Relaxed structures: Cu6ZnGa

One point defect at a time was put into Cu6ZnGa: Cu vacancy (site 2 of 2); H interstitial. The perfect cell has 24 atoms. Its lattice was held, and the atoms relaxed.

Cu6ZnGa (P-6m2), relaxed in PBEsol:
{"group": "P-6m2", "cell": {"a": 5.121, "c": 4.182}, "sites": [["Cu", "3j", 0.5014, 0.0028, 0], ["Cu", "3k", 0.3357, 0.1679, 0.5], ["Ga", "1d", "1/3", "2/3", 0.5], ["Zn", "1a", 0, 0, 0]]}

Cu6ZnGa (P-6m2), relaxed in r2SCAN+D3(BJ)-ATM:
{"group": "P-6m2", "cell": {"a": 5.12, "c": 4.181}, "sites": [["Cu", "3j", 0.0026, 0.5013, 0], ["Cu", "3k", 0.1679, 0.3357, 0.5], ["Ga", "1f", "2/3", "1/3", 0.5], ["Zn", "1a", 0, 0, 0]]}

A neutral Cu vacancy (site 2 of 2) in Cu6ZnGa (P-6m2), 24-atom cell, relaxed in r2SCAN:
23
Lattice="-2.5696 4.4507 4.1974 -2.5696 -4.4507 4.1974 5.1392 0 4.1974" pbc="T T T"
Cu -1.289 -2.246 4.19
Cu 1.267 -2.231 4.202
Zn -0.005 0.003 4.197
Cu 2.565 0.018 4.193
Cu -1.3 2.225 4.201
Cu -1.248 -3.703 6.306
Ga 2.534 -1.558 6.307
Ga -2.556 -1.492 6.296
Cu 0.013 -1.519 6.286
Cu -3.821 0.742 6.282
Cu 1.293 0.742 6.297
Cu 3.839 0.716 6.289
Cu -1.27 0.768 6.303
Cu 2.586 2.938 6.31
Cu -2.566 2.96 6.295
Ga 0.047 3.035 6.286
Cu -1.269 -2.211 8.402
Cu 1.259 -2.235 8.393
Cu -2.574 0.027 8.397
Zn -0.023 0.013 8.435
Cu 2.562 0.013 8.391
Cu 1.272 2.233 8.395
Zn -0.023 0.014 12.552

A neutral Cu vacancy (site 2 of 2) in Cu6ZnGa (P-6m2), 24-atom cell, relaxed in PBEsol:
23
Lattice="-2.5603 4.4345 4.1816 -2.5603 -4.4345 4.1816 5.1206 0 4.1816" pbc="T T T"
Cu -1.283 -2.236 4.174
Cu 1.262 -2.223 4.186
Zn -0.004 0.003 4.182
Cu 2.556 0.019 4.177
Cu -1.295 2.217 4.186
Cu -1.246 -3.688 6.281
Ga 2.522 -1.558 6.281
Ga -2.548 -1.486 6.272
Cu 0.011 -1.512 6.264
Cu -3.806 0.739 6.259
Cu 1.288 0.737 6.275
Cu 3.826 0.712 6.265
Cu -1.264 0.765 6.28
Cu 2.577 2.927 6.286
Cu -2.555 2.95 6.27
Ga 0.05 3.03 6.264
Cu -1.265 -2.205 8.371
Cu 1.254 -2.228 8.36
Cu -2.564 0.028 8.367
Zn -0.025 0.014 8.407
Cu 2.553 0.013 8.359
Cu 1.27 2.223 8.363
Zn -0.025 0.014 12.501

A neutral H interstitial in Cu6ZnGa (P-6m2), 24-atom cell, relaxed in r2SCAN:
25
Lattice="-2.5696 4.4507 4.1974 -2.5696 -4.4507 4.1974 5.1392 0 4.1974" pbc="T T T"
Cu 1.304 0.746 2.122
Cu -1.262 -2.222 4.188
Cu 1.276 -2.225 4.2
Cu -2.572 0.01 4.209
Zn -0.003 -0.001 4.199
Cu 2.559 0.003 4.195
Cu -1.287 2.205 4.187
H -2.569 -3.067 5.237
Cu 1.277 -3.696 6.3
Cu -0.001 -1.481 6.292
Ga 2.565 -1.477 6.294
Cu 1.294 0.748 6.292
Cu 3.825 0.736 6.305
Cu -3.853 0.772 6.296
Cu -1.277 0.774 6.299
Cu -2.564 2.95 6.29
Ga 0.003 2.97 6.293
Cu 2.566 2.95 6.27
Ga -2.566 -1.369 6.372
Zn 2.569 4.356 8.324
Cu -1.277 -2.229 8.392
Cu 1.26 -2.222 8.383
Cu -2.557 0.039 8.432
Zn 0.003 0.006 8.393
Cu 1.288 2.208 8.391

A neutral H interstitial in Cu6ZnGa (P-6m2), 24-atom cell, relaxed in PBEsol:
25
Lattice="-2.5603 4.4345 4.1816 -2.5603 -4.4345 4.1816 5.1206 0 4.1816" pbc="T T T"
Cu 1.299 0.743 2.114
Cu -1.258 -2.214 4.172
Cu 1.271 -2.216 4.184
Cu -2.563 0.009 4.193
Zn -0.002 -0.001 4.183
Cu 2.552 0.004 4.18
Cu -1.283 2.196 4.173
H -2.56 -3.046 5.211
Cu 2.558 2.938 6.247
Cu 1.273 -3.683 6.276
Cu -0.002 -1.476 6.269
Ga 2.556 -1.472 6.269
Cu 1.288 0.743 6.269
Cu 3.813 0.732 6.282
Cu -3.84 0.769 6.271
Cu -1.273 0.771 6.276
Cu -2.555 2.942 6.266
Ga 0.004 2.958 6.27
Ga -2.558 -1.364 6.35
Zn 2.56 4.341 8.293
Cu -1.271 -2.221 8.362
Cu 1.256 -2.216 8.351
Cu -2.55 0.039 8.401
Zn 0.002 0.005 8.362
Cu 1.284 2.198 8.359

A neutral H interstitial in Cu6ZnGa (P-6m2), 24-atom cell, relaxed in r2SCAN+D3(BJ)-ATM:
25
Lattice="-2.5602 4.4343 4.1807 -2.5602 -4.4343 4.1807 5.1203 0 4.1807" pbc="T T T"
Cu 1.3 0.743 2.114
Cu -1.257 -2.213 4.171
Cu 1.271 -2.216 4.184
Cu -2.563 0.009 4.192
Zn -0.002 -0.001 4.182
Cu 2.551 0.003 4.179
Cu -1.282 2.197 4.171
H -2.56 -3.051 5.213
Cu 2.557 2.939 6.246
Cu 1.273 -3.683 6.275
Cu -0.001 -1.476 6.267
Ga 2.556 -1.472 6.269
Ga -2.558 -1.366 6.346
Cu 1.289 0.744 6.267
Cu 3.812 0.733 6.281
Cu -3.839 0.769 6.27
Cu -1.273 0.77 6.274
Cu -2.555 2.941 6.265
Ga 0.003 2.959 6.268
Cu 1.255 -2.214 8.349
Zn 2.56 4.341 8.293
Cu -1.273 -2.221 8.359
Cu -2.548 0.038 8.398
Zn 0.002 0.006 8.36
Cu 1.283 2.2 8.357
